Relaxed structures: FeB

Films of FeB with (100) faces were cut to different thicknesses. Each has the bulk's composition, and bare surfaces. The in-plane lattice was held at the bulk's, and all atoms relaxed.

The (100) surface of FeB (Cmcm), 4.2 Å film, spin-polarized, relaxed in PBEsol:
12
Lattice="2.954 0 0 0 7.3849 0 0 0 15.8326" pbc="T T F"
B 2.216 0.49 6.531
B 0.739 6.895 6.531
Fe 2.216 2.596 6.595
Fe 0.739 4.789 6.595
Fe 0.739 1.042 7.916
B 0.739 3.13 7.916
B 2.216 4.255 7.916
Fe 2.216 6.343 7.916
Fe 2.216 2.596 9.237
Fe 0.739 4.789 9.237
B 2.216 0.49 9.302
B 0.739 6.895 9.302

The (100) surface of FeB (Cmcm), 5.7 Å film, spin-polarized, relaxed in PBEsol:
16
Lattice="2.954 0 0 0 7.3849 0 0 0 17.2489" pbc="T T F"
B 2.216 0.482 6.56
Fe 2.216 2.567 6.582
Fe 0.739 4.818 6.582
B 0.739 6.903 6.56
B 0.739 3.146 7.843
B 2.216 4.239 7.843
Fe 0.739 1.039 7.932
Fe 2.216 6.345 7.932
Fe 2.216 2.653 9.317
Fe 0.739 4.732 9.317
B 2.216 0.546 9.405
B 0.739 6.839 9.405
Fe 0.739 1.125 10.667
B 0.739 3.211 10.689
B 2.216 4.174 10.689
Fe 2.216 6.26 10.667

The (100) surface of FeB (Cmcm), 7.1 Å film, spin-polarized, relaxed in PBEsol:
20
Lattice="2.954 0 0 0 7.3849 0 0 0 18.6653" pbc="T T F"
B 2.216 0.478 6.543
B 0.739 6.907 6.543
Fe 2.216 2.575 6.582
Fe 0.739 4.81 6.582
Fe 0.739 1.054 7.926
B 0.739 3.15 7.862
B 2.216 4.235 7.862
Fe 2.216 6.331 7.926
B 2.216 0.532 9.333
Fe 2.216 2.662 9.333
Fe 0.739 4.723 9.333
B 0.739 6.853 9.333
Fe 0.739 1.054 10.739
Fe 2.216 6.331 10.739
B 0.739 3.15 10.804
B 2.216 4.235 10.804
B 2.216 0.478 12.122
Fe 2.216 2.575 12.083
Fe 0.739 4.81 12.083
B 0.739 6.907 12.122

The (100) surface of FeB (Cmcm), 8.5 Å film, spin-polarized, relaxed in PBEsol:
24
Lattice="2.954 0 0 0 7.3849 0 0 0 20.0816" pbc="T T F"
B 2.216 0.477 6.548
B 0.739 6.907 6.548
Fe 2.216 2.575 6.58
Fe 0.739 4.81 6.58
Fe 0.739 1.048 7.927
B 0.739 3.147 7.858
B 2.216 4.238 7.858
Fe 2.216 6.337 7.927
B 2.216 0.53 9.349
Fe 2.216 2.653 9.325
Fe 0.739 4.732 9.325
B 0.739 6.855 9.349
B 0.739 3.162 10.733
B 2.216 4.223 10.733
Fe 0.739 1.039 10.757
Fe 2.216 6.345 10.757
B 2.216 0.546 12.223
Fe 2.216 2.645 12.155
Fe 0.739 4.74 12.155
B 0.739 6.839 12.223
Fe 0.739 1.118 13.501
B 0.739 3.215 13.533
B 2.216 4.17 13.533
Fe 2.216 6.267 13.501
